Crystal record: LiFeF4 (Cmmm)

The starting structure is Materials Project mp-756849.

How was it computed?
VASP relaxed the cell in PBE, with PBE PAW potentials (Li_sv, F, Fe), a 520 eV cutoff, Gaussian smearing of 0.02 eV. That geometry also served for local-orbital PBE+U (GPAW; U = 4.0 eV on Fe 3d). A copy was also relaxed with the machine-learned potential PET-OMat-S.

Computing times, on virtual CPUs of a shared server
Method | k-points | One run
PBE (VASP) | 5×5×8 | not given
PBE+U (GPAW) | 5×5×8 | 3.3 min on 2 CPUs
PET-OMat-S | n/a | under 1 s on 1 CPU
One run is the wall time to compute the 6-atom cell from scratch, at fixed geometry with those k-points, plus any analysis of its bands, orbitals and charges, which differs between methods.

Bulk LiFeF4 was computed with parallel spins. At its relaxed geometry under PBE, the lower of two antiparallel starts ends about 40 meV per magnetic atom lower, so the moment, gap and stability given are not the ground state's.

What does the calculation predict?
Method | Band gap (eV) | Formation energy (eV/atom) | Spin moment per atom (μB) | Volume per atom (Å³)
PBE | 0.65 | −2.415 | 0.83 | 11.43
PBE+U | 2.74 | n/a | 0.83 | n/a
PET-OMat-S | n/a | n/a | n/a | 11.41

In PBE the valence edge is mainly F p and Fe d; the conduction edge is mainly Fe d. In Quantum ESPRESSO, PBE gives a band gap of 0.95 eV.

What is known of its stability?
At 0 K, PBE finds no imaginary vibration at the zone centre, though PET-OMat-S finds it unstable, with imaginary vibration in a supercell of 48 atoms (down to 53i cm⁻¹).

Where are the atoms?
The crystal is orthorhombic (Cmmm). Its primitive cell in JSON:
{"lattice_angstrom": [[3.2341, -3.4438, 0.0], [3.2341, 3.4438, 0.0], [0.0, 0.0, 3.0784]], "species": ["Li", "F", "F", "F", "F", "Fe"], "fractional": [[0.0, 0.0, 0.5], [0.7934, 0.7934, 0.0], [0.6891, 0.3109, 0.5], [0.2066, 0.2066, 0.0], [0.3109, 0.6891, 0.5], [0.5, 0.5, 0.0]]}